KLiTlP (R3m)

KLiTlP was modelled from KLiTlSb (R3m) by replacing Sb by P.

We optimised the atoms and lattice with plane-wave PBEsol in VASP, keeping the symmetry. We then ran MVS (VASP) on the result. For comparison we relaxed it with the hybrid HSE06 (VASP) and the machine-learned potential PET-OMAD-S.

Computing times, on virtual CPUs of a shared Intel Xeon server
Method | k-points | One run
PBEsol (VASP) | 8×8×8 | 52 s on 1 CPU
MVS (VASP) | 8×8×8 | 2.2 min on 1 CPU
CAM-B3LYP (VASP) | 4×4×4 | 91 s on 16 CPUs
HSE06 (VASP) | 4×4×4 | 1.7 min on 8 CPUs
RPA@r2SCAN (VASP) | n/a | 39 min on 16 CPUs
PET-OMAD-S | n/a | under 1 s on 1 CPU
One run is the wall time to compute the 4-atom cell from scratch, at fixed geometry with those k-points, plus any analysis of its bands, orbitals and charges, which differs between methods. Semilocal runs correct the energies, forces and stresses of CAM-B3LYP (VASP) and HSE06 (VASP) for a coarse k-mesh, and a single run's time leaves them out. The RPA's time for a cell covers about twenty starts of its program, on the primitive cell and several k-meshes, which count as one run.

Spin-orbit coupling is left out of the properties listed below, though the crystal holds Tl. The formation energy's elemental references include orthorhombic P. MVS is the meta-GGA “made very simple”, a forerunner of SCAN. The HSE06 k-mesh is coarse, which can put its gap about 0.1 eV off.

The crystal is trigonal (R3m). Its primitive cell in extended XYZ format, in Å:
4
Lattice="-4.2407 0 0 2.1204 -3.6726 0 2.1204 1.2242 6.6787" pbc="T T T"
Li 0 -2.448 2.468
K 0 0 0.11
P -2.12 -1.224 2.433
Tl 0 0 4.068

Property | Method and value
Band gap (eV) | PBEsol gives 0.78, HSE06 gives 1.33, MVS gives 1.37
Formation energy (eV/atom) | PBEsol gives −0.355, HSE06 gives −0.392, PET-OMAD-S gives −0.355
Volume per atom (Å³) | PBEsol gives 26.00, HSE06 gives 26.93, PET-OMAD-S gives 25.87
Bulk modulus (GPa) | PBEsol gives 23, PET-OMAD-S gives 23
Harmonic-mean electron mass (m_e) | PBEsol gives 0.330, MVS gives 0.391
Harmonic-mean hole mass (m_e) | PBEsol gives 0.55, HSE06 gives 0.59, MVS gives 0.65

In PBEsol the gap is indirect; the valence edge is mainly P p. CAM-B3LYP typically makes a semiconductor's gap 2.5 eV too wide. The hybrid CAM-B3LYP in the program VASP disagrees on the band gap, giving 3.53 eV.

At 0 K, PBEsol finds no imaginary vibration at the zone centre. The RPA's numerical error is about 5 meV per atom in a crystal with a clear gap and 15 in one without, or at times three times that, so it doesn't resolve smaller differences. In RPA@r2SCAN (VASP), at the PBEsol geometry and so with some strain energy, this crystal's formation energy from the elements is −0.413 eV/atom.